Crystal record: Li2PbGeTe3Se (Cm)

This crystal was modelled from Li2PbGeS3Se (Cm) by replacing S by Te.

How was it computed?
Our DFT code relaxed the cell in HSE06, with our DFT code's soft PAW datasets, plane waves to 420 eV, Gaussian smearing of 0.02 eV, and energies, forces and stresses corrected to twice the k-points along each axis by r2SCAN's change. A copy was also relaxed with r2SCAN (our DFT code) and the machine-learned potential MACE-MPA-0.

Computing times, on virtual CPUs of a shared AMD EPYC server
Method | k-points | One run
HSE06 (our DFT code) | 4×4×4 | 90 s on 2 CPUs
r2SCAN (our DFT code) | 6×6×6 | 2.1 min on 1 CPU
MS2 (GPAW) | 6×6×6 | not given
DD-r2SCANH (VASP) | 3×3×3 | not given
MACE-MPA-0 | n/a | under 1 s on 1 CPU
One run is the wall time to compute the 8-atom cell from scratch, at fixed geometry with those k-points, plus any analysis of its bands, orbitals and charges, which differs between methods. One run of DD-r2SCANH (VASP) leaves out the run for its permittivity. Semilocal runs correct the energies, forces and stresses of HSE06 (our DFT code) for a coarse k-mesh, and a single run's time leaves them out.

Spin-orbit coupling is left out of the properties listed below, though the crystal holds Pb and Te.

Where are the atoms?
data_Li2PbGeTe3Se
_symmetry_space_group_name_H-M 'Cm'
_symmetry_Int_Tables_number 8
_cell_length_a 8.772
_cell_length_b 10.378
_cell_length_c 6.571
_cell_angle_alpha 90
_cell_angle_beta 127.42
_cell_angle_gamma 90
loop_
_atom_site_label
_atom_site_fract_x
_atom_site_fract_y
_atom_site_fract_z
Li1 0.4805 0.2385 0.0057
Te1 0.8569 0 0.9177
Te2 0.3264 0.2008 0.4908
Ge1 0.5042 0 0.5069
Se1 0.5145 0 0.153
Pb1 0.9346 0 0.4479

What does the calculation predict?
Property | HSE06 | r2SCAN | MACE-MPA-0
Band gap (eV) | 1.59 | 1.15 | n/a
Formation energy (eV/atom) | −0.624 | −0.639 | −0.550
Volume per atom (Å³) | 29.70 | 29.89 | 30.22
Bulk modulus (GPa) | n/a | n/a | 18
Harmonic-mean hole mass (m_e) | n/a | 0.54 | n/a

PBEsol in our DFT code disagrees on the band gap, giving 0.52 eV. optPBE-vdW typically makes a semiconductor's gap 1.0 eV too narrow. OptPBE-vdW in the program VASP disagrees on the band gap, giving 0.67 eV.

What is known of its stability?
At 0 K, HSE06 finds no imaginary vibration at the zone centre, though PBEsol in our DFT code finds a vibration that is very soft or unstable.